Relaxed structures: CuGaSTe

Films of CuGaSTe with (11-20) faces were cut to different thicknesses. Each has the bulk's composition, and bare surfaces. Indices refer to the conventional cell of the ordered crystal (R3m). The in-plane lattice was held at the bulk's, and all atoms relaxed.

The (11-20) surface of CuGaSTe (R3m), 4.0 Å film, relaxed in PBEsol (GPAW):
8
Lattice="6.9409 0.0035 0 -2.2798 6.4966 0 0 0 14.9844" pbc="T T F"
S 3.64 2.107 6.303
Te -0.957 5.733 6.293
Ga 5.278 3.393 7.138
Cu 3.667 0.144 7.288
Cu 2.527 3.393 7.696
Ga 6.418 0.145 7.846
Te 0.183 2.484 8.691
S 2.5 5.355 8.681

The (11-20) surface of CuGaSTe (R3m), 6.0 Å film, relaxed in PBEsol (GPAW):
12
Lattice="6.9409 0.0035 0 -2.2798 6.4966 0 0 0 16.9688" pbc="T T F"
Te -1.064 5.797 6.241
S 3.468 2.28 6.41
Ga 5.331 3.373 6.866
Cu 3.465 0.198 7.146
Te 0.277 2.447 8.484
Cu 2.927 3.123 8.484
S 2.445 5.448 8.484
Ga 4.554 6.314 8.484
Cu 3.465 0.198 9.823
Ga 5.331 3.373 10.103
S 3.468 2.28 10.558
Te -1.064 5.797 10.728

The (11-20) surface of CuGaSTe (R3m), 7.9 Å film, relaxed in PBEsol (GPAW):
16
Lattice="6.9409 0.0035 0 -2.2798 6.4966 0 0 0 18.9531" pbc="T T F"
Te -1.063 5.757 6.184
S 3.411 2.23 6.415
Ga 5.209 3.385 6.97
Cu 3.414 0.169 7.2
Ga 4.516 6.394 8.317
Cu 2.834 3.271 8.373
Te 0.222 2.507 8.492
S 2.432 5.536 8.585
S 3.572 2.287 10.368
Te -0.917 5.756 10.461
Cu 3.974 0.023 10.58
Ga 5.656 3.146 10.636
Cu 2.274 3.417 11.753
Ga 6.349 0.137 11.983
S 2.271 5.479 12.538
Te 0.077 2.509 12.77
